Relaxed structures: HfO2

Shear strain was applied to HfO2 between [100] and [010]. The strain is the decrease of the right angle between them, in hundredths of a radian. Only the atoms relaxed in the strained cells.

HfO2 (Pca21), +1.5% shear strain between [100] and [010], relaxed in PBEsol (Quantum ESPRESSO):
{"group": "P2_1", "cell": {"a": 5.019, "b": 5.041, "c": 5.223, "beta": 90.86}, "sites": [["Hf", "2a", 0.2663, 0.2579, 0.967], ["Hf", "2a", 0.2688, 0.759, 0.533], ["O", "2a", 0.0712, 0.1185, 0.6325], ["O", "2a", 0.0716, 0.6206, 0.867], ["O", "2a", 0.4597, 0.5096, 0.2345], ["O", "2a", 0.4602, 0.0083, 0.265]]}

HfO2 (Pca21), +3% shear strain between [100] and [010], relaxed in PBEsol (Quantum ESPRESSO):
{"group": "P2_1", "cell": {"a": 5.019, "b": 5.041, "c": 5.224, "beta": 91.72}, "sites": [["Hf", "2a", 0.265, 0.2576, 0.9671], ["Hf", "2a", 0.2699, 0.7598, 0.5327], ["O", "2a", 0.0705, 0.117, 0.6324], ["O", "2a", 0.0713, 0.6211, 0.8665], ["O", "2a", 0.4596, 0.5105, 0.234], ["O", "2a", 0.4608, 0.0079, 0.2649]]}

HfO2 (Pca21), +4.5% shear strain between [100] and [010], relaxed in PBEsol (Quantum ESPRESSO):
{"group": "P2_1", "cell": {"a": 5.02, "b": 5.041, "c": 5.225, "beta": 92.58}, "sites": [["Hf", "2a", 0.2636, 0.2574, 0.9674], ["Hf", "2a", 0.271, 0.7609, 0.5321], ["O", "2a", 0.0697, 0.1152, 0.6325], ["O", "2a", 0.0708, 0.6213, 0.8659], ["O", "2a", 0.4597, 0.5116, 0.2333], ["O", "2a", 0.4615, 0.0076, 0.265]]}
